Relaxed structures: SrCuAsF

In SrCuAsF, every As atom was replaced by P, Sb or Bi. Each began in the structure of SrCuAsF, and the atoms and the lattice relaxed within its symmetry.

SrCuAsF (P4/nmm), relaxed in MS-PBEl (VASP):
{"group": "P4/nmm", "origin": 2, "cell": {"a": 4.139, "c": 8.681}, "sites": [["As", "2c", 0.25, 0.25, 0.1467], ["Cu", "2a", 0.25, 0.75, 0], ["F", "2b", 0.25, 0.75, 0.5], ["Sr", "2c", 0.25, 0.25, 0.6655]]}

SrCuPF (P4/nmm), relaxed in PBEsol (our DFT code):
{"group": "P4/nmm", "origin": 2, "cell": {"a": 3.976, "c": 8.425}, "sites": [["Cu", "2a", 0.25, 0.75, 0], ["F", "2b", 0.25, 0.75, 0.5], ["P", "2c", 0.25, 0.25, 0.1431], ["Sr", "2c", 0.25, 0.25, 0.6696]]}

SrCuPF (P4/nmm), relaxed in MS-PBEl (VASP):
{"group": "P4/nmm", "origin": 2, "cell": {"a": 4.031, "c": 8.626}, "sites": [["Cu", "2a", 0.25, 0.75, 0], ["F", "2b", 0.25, 0.75, 0.5], ["P", "2c", 0.25, 0.25, 0.1398], ["Sr", "2c", 0.25, 0.25, 0.6708]]}

SrCuPF (P4/nmm), relaxed in HSE06 (our DFT code):
{"group": "P4/nmm", "origin": 2, "cell": {"a": 4.034, "c": 8.503}, "sites": [["Cu", "2a", 0.25, 0.75, 0], ["F", "2b", 0.25, 0.75, 0.5], ["P", "2c", 0.25, 0.25, 0.1415], ["Sr", "2c", 0.25, 0.25, 0.6685]]}

SrCuSbF (P4/nmm), relaxed in PBEsol (our DFT code):
{"group": "P4/nmm", "origin": 2, "cell": {"a": 3.995, "c": 10.056}, "sites": [["Cu", "2a", 0.25, 0.75, 0], ["F", "2b", 0.25, 0.75, 0.5], ["Sb", "2c", 0.25, 0.25, 0.1657], ["Sr", "2c", 0.25, 0.25, 0.6411]]}

SrCuSbF (P4/nmm), relaxed in MS-PBEl (VASP):
{"group": "P4/nmm", "origin": 2, "cell": {"a": 4.048, "c": 10.296}, "sites": [["Cu", "2a", 0.25, 0.75, 0], ["F", "2b", 0.25, 0.75, 0.5], ["Sb", "2c", 0.25, 0.25, 0.1605], ["Sr", "2c", 0.25, 0.25, 0.6427]]}

SrCuSbF (P4/nmm), relaxed in HSE06 (our DFT code):
{"group": "P4/nmm", "origin": 2, "cell": {"a": 4.05, "c": 10.203}, "sites": [["Cu", "2a", 0.25, 0.75, 0], ["F", "2b", 0.25, 0.75, 0.5], ["Sb", "2c", 0.25, 0.25, 0.1647], ["Sr", "2c", 0.25, 0.25, 0.6395]]}

SrCuBiF (P4/nmm), relaxed in PBEsol (our DFT code):
{"group": "P4/nmm", "origin": 2, "cell": {"a": 4.015, "c": 10.495}, "sites": [["Bi", "2c", 0.25, 0.25, 0.1707], ["Cu", "2a", 0.25, 0.75, 0], ["F", "2b", 0.25, 0.75, 0.5], ["Sr", "2c", 0.25, 0.25, 0.6346]]}

SrCuBiF (P4/nmm), relaxed in MS-PBEl (VASP):
{"group": "P4/nmm", "origin": 2, "cell": {"a": 4.079, "c": 10.634}, "sites": [["Bi", "2c", 0.25, 0.25, 0.1666], ["Cu", "2a", 0.25, 0.75, 0], ["F", "2b", 0.25, 0.75, 0.5], ["Sr", "2c", 0.25, 0.25, 0.6368]]}

SrCuBiF (P4/nmm), relaxed in HSEsol (our DFT code):
{"group": "P4/nmm", "origin": 2, "cell": {"a": 4.04, "c": 10.352}, "sites": [["Bi", "2c", 0.25, 0.25, 0.1699], ["Cu", "2a", 0.25, 0.75, 0], ["F", "2b", 0.25, 0.75, 0.5], ["Sr", "2c", 0.25, 0.25, 0.6343]]}

SrCuBiF (P4/nmm), relaxed in HSE06 (our DFT code):
{"group": "P4/nmm", "origin": 2, "cell": {"a": 4.096, "c": 10.493}, "sites": [["Bi", "2c", 0.25, 0.25, 0.1697], ["Cu", "2a", 0.25, 0.75, 0], ["F", "2b", 0.25, 0.75, 0.5], ["Sr", "2c", 0.25, 0.25, 0.6339]]}

SrCuPF (P4/nmm), held on the lattice of SrCuAsF, relaxed in r2SCAN (our DFT code):
{"group": "P4/nmm", "origin": 2, "cell": {"a": 4.1, "c": 8.626}, "sites": [["Cu", "2a", 0.25, 0.75, 0], ["F", "2b", 0.25, 0.75, 0.5], ["P", "2c", 0.25, 0.25, 0.1381], ["Sr", "2c", 0.25, 0.25, 0.6668]]}

SrCuPF (P4/nmm), held on the lattice of SrCuAsF, relaxed in PBEsol (our DFT code):
{"group": "P4/nmm", "origin": 2, "cell": {"a": 4.077, "c": 8.481}, "sites": [["Cu", "2a", 0.25, 0.75, 0], ["F", "2b", 0.25, 0.75, 0.5], ["P", "2c", 0.25, 0.25, 0.1389], ["Sr", "2c", 0.25, 0.25, 0.6681]]}

SrCuPF (P4/nmm), held on the lattice of SrCuAsF, relaxed in MS-PBEl (VASP):
{"group": "P4/nmm", "origin": 2, "cell": {"a": 4.14, "c": 8.678}, "sites": [["Cu", "2a", 0.25, 0.75, 0], ["F", "2b", 0.25, 0.75, 0.5], ["P", "2c", 0.25, 0.25, 0.1355], ["Sr", "2c", 0.25, 0.25, 0.6696]]}

SrCuPF (P4/nmm), held on the lattice of SrCuAsF, relaxed in HSE06 (our DFT code):
{"group": "P4/nmm", "origin": 2, "cell": {"a": 4.131, "c": 8.606}, "sites": [["Cu", "2a", 0.25, 0.75, 0], ["F", "2b", 0.25, 0.75, 0.5], ["P", "2c", 0.25, 0.25, 0.1376], ["Sr", "2c", 0.25, 0.25, 0.6669]]}
